Relaxed structures: Cs2NiO2

Films of Cs2NiO2 with (110) faces were cut to different thicknesses. Each has the bulk's composition, and bare surfaces. Indices refer to the conventional cell of the ordered crystal (I4/mmm). The in-plane lattice was held at the bulk's, and all atoms relaxed.

The (110) surface of Cs2NiO2 (I4/mmm), 6.2 Å film, spin-polarized, relaxed in PBEsol (VASP):
10
Lattice="7.3707 -0.0001 0 -2.5705 5.5934 0 0 0 16.0779" pbc="T T F"
Cs 1.854 0.852 6.467
Cs 2.946 4.741 6.467
Ni -1.285 2.797 6.645
O 4.554 2.093 6.7
O 0.246 3.5 6.7
Ni 0 0 9.433
O 1.531 0.704 9.378
O 3.269 4.89 9.378
Cs 4.232 1.945 9.611
Cs 0.569 3.649 9.611

The (110) surface of Cs2NiO2 (I4/mmm), 9.2 Å film, spin-polarized, relaxed in PBEsol (VASP):
15
Lattice="7.3707 -0.0001 0 -2.5705 5.5934 0 0 0 19.1558" pbc="T T F"
Cs 1.86 0.855 6.519
Ni -1.285 2.797 6.53
Cs 2.94 4.739 6.519
O 4.555 2.093 6.58
O 0.245 3.5 6.58
Ni 0 0 9.578
O 1.53 0.703 9.578
Cs 4.298 1.975 9.578
Cs 0.502 3.618 9.578
O 3.27 4.89 9.578
Cs 1.86 0.855 12.637
O 4.555 2.093 12.575
Ni -1.285 2.797 12.626
O 0.245 3.5 12.575
Cs 2.94 4.739 12.637

The (110) surface of Cs2NiO2 (I4/mmm), 12.3 Å film, spin-polarized, relaxed in PBEsol (VASP):
20
Lattice="7.3707 -0.0001 0 -2.5705 5.5934 0 0 0 22.2337" pbc="T T F"
Cs 1.865 0.857 6.494
Cs 2.936 4.736 6.494
O 4.555 2.093 6.629
Ni -1.285 2.797 6.579
O 0.245 3.5 6.629
Ni 0 0 9.496
O 1.529 0.703 9.488
O 3.271 4.891 9.488
Cs 4.289 1.971 9.613
Cs 0.511 3.622 9.613
Cs 1.797 0.826 12.621
Cs 3.003 4.768 12.621
O 4.556 2.094 12.746
Ni -1.285 2.797 12.737
O 0.244 3.5 12.746
O 1.53 0.703 15.605
O 3.27 4.89 15.605
Ni 0 0 15.654
Cs 4.221 1.94 15.74
Cs 0.579 3.654 15.74
